Cubic Sr2ScAlO6 from first principles

Sr2ScAlO6 was modelled from Sr2TiAlO6 (Fm-3m) by replacing Ti by Sc.

We optimised the atoms and lattice with plane-wave r2SCAN in our DFT code, keeping the symmetry. For comparison we relaxed it with PBEsol (our DFT code).

Computing times, on virtual CPUs of a shared AMD EPYC server
Method | k-points | One run
r2SCAN (our DFT code) | 7×7×7 | 22 s on 1 CPU
PBEsol (our DFT code) | 7×7×7 | 31 s on 1 CPU
OFR2 (VASP) | 7×7×7 | not given
SCAN (VASP) | 7×7×7 | not given
HSE06 (our DFT code) | 7×7×7 | 54 s on 4 CPUs
HISS (our DFT code) | 7×7×7 | 43 s on 4 CPUs
One run is the wall time to compute the 10-atom cell from scratch, at fixed geometry with those k-points, plus any analysis of its bands, orbitals and charges, which differs between methods.

The resistivity is only the part that phonons cause in a perfect, ordered crystal, by the Boltzmann equation with harmonic phonons and no thermal expansion. In tests, half of 74 compounds measured 1.1 to 2 times r2SCAN's value, or 1.2 to 2.1 times PBEsol's, in part from their defects. A quarter measured more, carbides often several times as much, and a few about a third less than was computed. Oxides are less sure: in IrO₂, both functionals give only about a quarter of a clean crystal's value.

The crystal is cubic (Fm-3m). Its primitive cell in extended XYZ format, in Å:
10
Lattice="0 3.9413 3.9413 3.9413 0 3.9413 3.9413 3.9413 0" pbc="T T T"
O 1.877 3.941 3.941
O 6.006 3.941 3.941
O 3.941 1.877 3.941
O 3.941 6.006 3.941
O 3.941 3.941 1.877
O 3.941 3.941 6.006
Al 0 0 0
Sc 3.941 3.941 3.941
Sr 1.971 1.971 1.971
Sr 5.912 5.912 5.912

At 0 K, r2SCAN finds no imaginary vibration in a supercell of 80 atoms.

Formation energy (eV/atom): r2SCAN gives −2.949, PBEsol gives −2.790
Volume per atom (Å³): r2SCAN gives 12.25, PBEsol gives 12.11
Resistivity from phonons at 300 K (mean over directions), in μΩ cm: r2SCAN gives 31.8, PBEsol gives 38.9
Bulk modulus (GPa): PBEsol gives 147

It has no band gap in r2SCAN, and the states at the Fermi level are mainly O p. It has none in HSE06 or HISS either.